Crystal record: MgZr3Rh4 (R-3m)

The starting structure is a calculated one from the Alexandria database (agm005967397).

r2SCAN: meta-GGA DFT (our DFT code), gave the structure
HSE06: hybrid DFT (our DFT code), at the r2SCAN geometry
PBEsol: plane-wave DFT (our DFT code), relaxed for itself
SevenNet-l3i5: machine-learned potential, relaxed for itself

Computing times, on virtual CPUs of a shared AMD EPYC server
Method | k-points | One run
r2SCAN (our DFT code) | 10×10×10 | 76 s on 1 CPU
r2SCAN (VASP) | 10×10×10 | not given
PBEsol (our DFT code) | 10×10×10 | 69 s on 1 CPU
r2SCAN+D3(BJ)-ATM (our DFT code) | 10×10×10 | 50 s on 1 CPU
HSE06 (our DFT code) | 10×10×10 | 1.9 min on 16 CPUs
HSE03 (our DFT code) | 10×10×10 | 88 s on 16 CPUs
SevenNet-l3i5 | n/a | under 1 s on 1 CPU
One run is the wall time to compute the 8-atom cell from scratch, at fixed geometry with those k-points, plus any analysis of its bands, orbitals and charges, which differs between methods.

HSE06 tends to make a metal's bands too wide and its moments too large, so a GGA is often nearer to measurement. The density of states is a broadened average over interpolated bands, and can be 20% or more from the value at the Fermi level itself.

Trigonal, R-3m (No. 166, hexagonal axes), with a = 4.595 Å, c = 22.469 Å
Mg 3a (0, 0, 0)
Zr 3b (0, 0, 1/2), 6c (0, 0, 0.2554)
Rh 6c (0, 0, 0.1287), 6c (0, 0, 0.3791)

Property | Method and value
Formation energy (eV/atom) | r2SCAN gives −0.828, PBEsol gives −0.756, SevenNet-l3i5 gives −0.793
Volume per atom (Å³) | r2SCAN gives 17.12, PBEsol gives 16.73, SevenNet-l3i5 gives 17.53
Density of states at E_F (states/eV per atom) | r2SCAN gives 0.77, HSE06 gives 0.62, PBEsol gives 0.85
Highest phonon at Γ (cm⁻¹) | PBEsol gives 275, SevenNet-l3i5 gives 219

It has no band gap in r2SCAN, and the states at the Fermi level are mainly Rh d and Zr d. It has none in HSE06 or HSE03 either.

At 0 K, PBEsol finds almost no stiffness against one strain.